Computed properties of La2TiInO6 (P4/mmm)

La2TiInO6 was derived from La2TiAlO6 (P4/mmm; itself made from LaAlO3 by substitution) by replacing Al by In.

How was it computed?
We optimised the atoms and lattice with plane-wave PBEsol in our DFT code, keeping the symmetry. We then ran LAK (VASP) on the result. For comparison we relaxed it with the machine-learned potential MACE-MPA-0.

Computing times, on virtual CPUs of a shared Intel Xeon (Granite Rapids) server
Method | k-points | One run
PBEsol (our DFT code) | 9×9×4 | 53 s on 1 CPU
LAK (VASP) | 9×9×4 | not given
MACE-MPA-0 | n/a | under 1 s on 1 CPU
One run is the wall time to compute the 10-atom cell from scratch, at fixed geometry with those k-points, plus any analysis of its bands, orbitals and charges, which differs between methods.

A machine-learned potential finds that this structure, once disturbed, distorts and gains at least 184 meV per atom. The density of states is a broadened average over interpolated bands, and can be 20% or more from the value at the Fermi level itself.

Where are the atoms?
The crystal is tetragonal (P4/mmm). Its primitive cell in extended XYZ format, in Å:
10
Lattice="4.0332 0 0 0 4.0332 0 0 0 7.9849" pbc="T T T"
O 2.017 0 0
O 0 2.017 0
O 0 0 2.108
O 2.017 0 3.992
O 0 2.017 3.992
O 0 0 5.877
In 0 0 0
Ti 0 0 3.992
La 2.017 2.017 2.06
La 2.017 2.017 5.925

What does the calculation predict?
Property | Method and value
Formation energy (eV/atom) | PBEsol gives −2.747
Volume per atom (Å³) | PBEsol gives 12.99, MACE-MPA-0 gives 13.40
Density of states at E_F (states/eV per atom) | PBEsol gives 0.51, LAK gives 0.38

It has no band gap in PBEsol, and the states at the Fermi level are mainly La f and Ti d.

What is known of its stability?
At 0 K, MACE-MPA-0 finds it unstable, with imaginary vibration at the zone centre (down to 158i cm⁻¹).